Relaxed structures: RhPt4Cu7

The amount of Al in RhPt4Cu7 was varied, by putting it in place of one Pt atom (site 2 of 2) in cells of 48 and 12 atoms. In each cell the atoms and the lattice relaxed.

RhPt4Cu7 (P-3m1), relaxed in rSCAN (GPAW):
{"group": "P-3m1", "cell": {"a": 2.694, "c": 25.337}, "sites": [["Cu", "1b", 0, 0, 0.5], ["Cu", "2c", 0, 0, 0.2529], ["Cu", "2d", "1/3", "2/3", 0.6701], ["Cu", "2d", "1/3", "2/3", 0.9174], ["Pt", "2d", "1/3", "2/3", 0.1678], ["Pt", "2d", "1/3", "2/3", 0.4152], ["Rh", "1a", 0, 0, 0]]}

Al substituting for Pt (site 2 of 2) in RhPt4Cu7 (P-3m1), 6.25% Al, relaxed in r2SCAN (our DFT code):
{"group": "P3m1", "cell": {"a": 5.366, "c": 25.296}, "sites": [["Al", "1a", 0, 0, 0.4154], ["Cu", "1a", 0, 0, 0.6698], ["Cu", "1a", 0, 0, 0.9174], ["Cu", "1b", "1/3", "2/3", 0.2531], ["Cu", "1b", "1/3", "2/3", 0.4996], ["Cu", "1b", "1/3", "2/3", 0.747], ["Cu", "1c", "2/3", "1/3", 0.0827], ["Cu", "1c", "2/3", "1/3", 0.3303], ["Cu", "3d", 0.0001, 0.5, 0.67], ["Cu", "3d", 0.1653, 0.3307, 0.3306], ["Cu", "3d", 0.1667, 0.3334, 0.0826], ["Cu", "3d", 0.3294, 0.1647, 0.4993], ["Cu", "3d", 0.3327, 0.1664, 0.2532], ["Cu", "3d", 0.3335, 0.1667, 0.747], ["Cu", "3d", 0.5001, 0.0002, 0.9175], ["Pt", "1a", 0, 0, 0.1679], ["Pt", "1c", "2/3", "1/3", 0.5845], ["Pt", "1c", "2/3", "1/3", 0.8321], ["Pt", "3d", 0.0001, 0.5001, 0.168], ["Pt", "3d", "1/6", 0.3333, 0.8321], ["Pt", "3d", 0.1667, 0.3335, 0.5845], ["Pt", "3d", 0.5, 0, 0.4152], ["Rh", "1b", "1/3", "2/3", 0], ["Rh", "3d", 0.3332, 0.1666, 0.0001]]}

Al substituting for Pt (site 2 of 2) in RhPt4Cu7 (P-3m1), 6.25% Al, relaxed in PBEsol (our DFT code):
{"group": "P3m1", "cell": {"a": 5.337, "c": 25.205}, "sites": [["Al", "1a", 0, 0, 0.4154], ["Cu", "1a", 0, 0, 0.6697], ["Cu", "1a", 0, 0, 0.9174], ["Cu", "1b", "1/3", "2/3", 0.2529], ["Cu", "1b", "1/3", "2/3", 0.4995], ["Cu", "1b", "1/3", "2/3", 0.7471], ["Cu", "1c", "2/3", "1/3", 0.0827], ["Cu", "1c", "2/3", "1/3", 0.3304], ["Cu", "3d", 0.0002, 0.5001, 0.6699], ["Cu", "3d", 0.1657, 0.3314, 0.3306], ["Cu", "3d", 0.1667, 0.3334, 0.0827], ["Cu", "3d", 0.3306, 0.1653, 0.4994], ["Cu", "3d", 0.3328, 0.1664, 0.2531], ["Cu", "3d", 0.3334, 0.1667, 0.7471], ["Cu", "3d", 0.5001, 0.0002, 0.9174], ["Pt", "1a", 0, 0, 0.1678], ["Pt", "1c", "2/3", "1/3", 0.5847], ["Pt", "1c", "2/3", "1/3", 0.8322], ["Pt", "3d", 0.0001, 0.5001, 0.168], ["Pt", "3d", 0.1667, 0.3333, 0.8321], ["Pt", "3d", 0.1667, 0.3335, 0.5845], ["Pt", "3d", 0.5, 0, 0.4152], ["Rh", "1b", "1/3", "2/3", 0], ["Rh", "3d", 0.3332, 0.1666, 0.0001]]}

Al substituting for Pt (site 2 of 2) in RhPt4Cu7 (P-3m1), 6.25% Al, relaxed in HSE06 (our DFT code):
{"group": "P3m1", "cell": {"a": 5.37, "c": 25.598}, "sites": [["Al", "1a", 0, 0, 0.4158], ["Cu", "1a", 0, 0, 0.6691], ["Cu", "1a", 0, 0, 0.9176], ["Cu", "1b", "1/3", "2/3", 0.252], ["Cu", "1b", "1/3", "2/3", 0.4996], ["Cu", "1b", "1/3", "2/3", 0.7478], ["Cu", "1c", "2/3", "1/3", 0.0825], ["Cu", "1c", "2/3", "1/3", 0.3308], ["Cu", "3d", 0.0001, 0.5001, 0.6694], ["Cu", "3d", 0.1662, 0.3324, 0.3311], ["Cu", "3d", 0.1668, 0.3335, 0.0824], ["Cu", "3d", 0.3316, 0.1658, 0.4996], ["Cu", "3d", 0.3323, 0.1661, 0.2523], ["Cu", "3d", 0.3334, 0.1667, 0.7478], ["Cu", "3d", 0.5001, 0.0002, 0.9176], ["Pt", "1a", 0, 0, 0.1675], ["Pt", "1c", "2/3", "1/3", 0.5845], ["Pt", "1c", "2/3", "1/3", 0.8324], ["Pt", "3d", 0.0001, 0.5001, 0.1677], ["Pt", "3d", 0.1667, 0.3333, 0.8324], ["Pt", "3d", 0.1668, 0.3336, 0.5844], ["Pt", "3d", 0.5, 0.0001, 0.4154], ["Rh", "1b", "1/3", "2/3", 0], ["Rh", "3d", 0.3332, 0.1666, 0]]}

Al substituting for Pt (site 2 of 2) in RhPt4Cu7 (P-3m1), 25% Al, relaxed in r2SCAN (our DFT code):
12
Lattice="2.6873 0 0 -1.3436 2.3272 0 0 0 25.1647" pbc="T T T"
Rh 0 0 0.011
Cu 1.344 0.776 2.096
Pt 0 1.551 4.257
Cu 0 0 6.416
Cu 1.344 0.776 8.404
Al 0 1.551 10.45
Cu 0 0 12.486
Pt 1.344 0.776 14.666
Cu 0 1.551 16.826
Cu 0 0 18.775
Pt 1.344 0.776 20.929
Cu 0 1.551 23.089

Al substituting for Pt (site 2 of 2) in RhPt4Cu7 (P-3m1), 25% Al, relaxed in PBEsol (our DFT code):
12
Lattice="2.6746 0 0 -1.3373 2.3162 0 0 0 25.0589" pbc="T T T"
Rh 0 0 0.01
Cu 1.337 0.772 2.086
Pt 0 1.544 4.235
Cu 0 0 6.381
Cu 1.337 0.772 8.363
Al 0 1.544 10.405
Cu 0 0 12.44
Pt 1.337 0.772 14.608
Cu 0 1.544 16.756
Cu 0 0 18.702
Pt 1.337 0.772 20.845
Cu 0 1.544 22.993

Al substituting for Pt (site 2 of 2) in RhPt4Cu7 (P-3m1), 25% Al, relaxed in rSCAN (GPAW):
12
Lattice="2.6926 0 0 -1.3463 2.3319 0 0 0 25.219" pbc="T T T"
Rh 0 0 0.012
Cu 1.346 0.777 2.107
Pt 0 1.555 4.271
Cu 0 0 6.433
Cu 1.346 0.777 8.424
Al 0 1.555 10.472
Cu 0 0 12.51
Pt 1.346 0.777 14.693
Cu 0 1.555 16.859
Cu 0 0 18.813
Pt 1.346 0.777 20.974
Cu 0 1.555 23.137

Al substituting for Pt (site 2 of 2) in RhPt4Cu7 (P-3m1), 25% Al, relaxed in HSE06 (our DFT code):
12
Lattice="2.6854 0 0 -1.3427 2.3256 0 0 0 25.5304" pbc="T T T"
Rh 0 0 0.017
Cu 1.343 0.775 2.13
Pt 0 1.55 4.321
Cu 0 0 6.501
Cu 1.343 0.775 8.535
Al 0 1.55 10.598
Cu 0 0 12.66
Pt 1.343 0.775 14.865
Cu 0 1.55 17.056
Cu 0 0 19.061
Pt 1.343 0.775 21.241
Cu 0 1.55 23.432
